Computed properties of Nb4Li3 (P6/mmm)

This crystal was modelled from Nb4Cu3 (P6/mmm) by replacing Cu by Au, then replacing Au by Li.

The geometry is from r2SCAN (500 eV cutoff) under symmetry constraints. Values from the hybrid HSE06, PBEsol and the machine-learned potential PET-OMat-S follow a separate relaxation.

Computing times, on virtual CPUs of a shared AMD EPYC server
Method | k-points | One run
r2SCAN | 9×9×8 | 28 s on 1 CPU
PBEsol | 9×9×8 | 27 s on 1 CPU
r2SCAN+rVV10 | 9×9×8 | 19 s on 1 CPU
HSE06 | 7×7×7 | 42 s on 4 CPUs
PET-OMat-S | n/a | under 1 s on 1 CPU
One run is the wall time to compute the 7-atom cell from scratch, at fixed geometry with those k-points, plus any analysis of its bands, orbitals and charges, which differs between methods.

A machine-learned potential finds that this structure, once disturbed, distorts and gains at least 15 meV per atom. r2SCAN: This metal's shear constants change too much with the k-mesh or smearing to give. HSE06 tends to make a metal's bands too wide and its moments too large, so a GGA is often nearer to measurement. The density of states is a broadened average over interpolated bands, and can be 20% or more from the value at the Fermi level itself.

Hexagonal, P6/mmm (No. 191), with a = 4.936 Å, c = 5.487 Å
Li 3g (0, 1/2, 1/2)
Nb 2c (1/3, 2/3, 0), 2e (0, 0, 0.213)

At 0 K, PBEsol finds it unstable against strain. In r2SCAN it is unstable against its elements.

Formation energy (eV/atom): r2SCAN gives 0.433, HSE06 gives 0.440, PBEsol gives 0.428, PET-OMat-S gives 0.376
Volume per atom (Å³): r2SCAN gives 16.54, HSE06 gives 16.67, PBEsol gives 15.94, PET-OMat-S gives 16.55
Density of states at E_F (states/eV per atom): r2SCAN gives 1.00, HSE06 gives 0.79, PBEsol gives 1.04
Highest phonon at Γ (cm⁻¹): HSE06 gives 583, PBEsol gives 586, PET-OMat-S gives 570

It has no band gap in r2SCAN, and the states at the Fermi level are mainly Nb d. It has none in HSE06 either.